In2YAlO6 (P-6m2)

In2YAlO6 was built from La2ScAlO6 (P-6m2; itself made from YAlO3 by substitution) by replacing La by In, then replacing Sc by Y.

PBEsol: plane-wave DFT (VASP), gave the structure
G0W0@PBE: many-body GW (VASP), at the PBEsol geometry
MACE-MPA-0: machine-learned potential, relaxed for itself
HSE06: hybrid DFT (VASP), at the PBEsol geometry

Computing times, on virtual CPUs of a shared server
Method | k-points | One run
PBEsol (VASP) | 9×9×2 | 2.2 min on 1 CPU
HSE06 (VASP) | 5×5×1 | 11 min on 2 CPUs
G0W0@PBE (VASP) | 4×4×1 | 6.1 min on 12 CPUs
MACE-MPA-0 | n/a | under 1 s on 1 CPU
One run is the wall time to compute the 10-atom cell from scratch, at fixed geometry with those k-points, plus any analysis of its bands, orbitals and charges, which differs between methods.

The G0W0@PBE gap is rough, as its k-mesh is coarse.

Band gap (eV): PBEsol gives 1.70, G0W0@PBE gives 3.10, HSE06 gives 3.34
Formation energy (eV/atom): PBEsol gives −2.365, MACE-MPA-0 gives −2.421
Volume per atom (Å³): PBEsol gives 12.81, MACE-MPA-0 gives 13.32
Bulk modulus (GPa): PBEsol gives 160, MACE-MPA-0 gives 151
Harmonic-mean electron mass (m_e): PBEsol gives 0.246
Mean electronic permittivity: PBEsol gives 4.39
Shear modulus (GPa): PBEsol gives 50, MACE-MPA-0 gives 49
Debye temperature from elasticity (K): PBEsol gives 424, MACE-MPA-0 gives 420

In PBEsol the gap is indirect; the valence edge is mainly O p; the conduction edge is mainly In s and O s.

At 0 K, PBEsol finds it unstable, with imaginary vibration at the zone centre (down to 73i cm⁻¹).

Hexagonal, P-6m2 (No. 187), with a = 3.488 Å, c = 12.153 Å
O 2h (1/3, 2/3, 0.3124), 2i (2/3, 1/3, 0.1500), 1b (0, 0, 1/2), 1a (0, 0, 0)
Al 1e (2/3, 1/3, 0)
Y 1d (1/3, 2/3, 1/2)
In 2g (0, 0, 0.2284)

Y has 5 O at 2.01 to 2.28 Å; Al has 5 O at 1.82 to 2.01 Å; In has 6 O at 2.23 to 2.26 Å.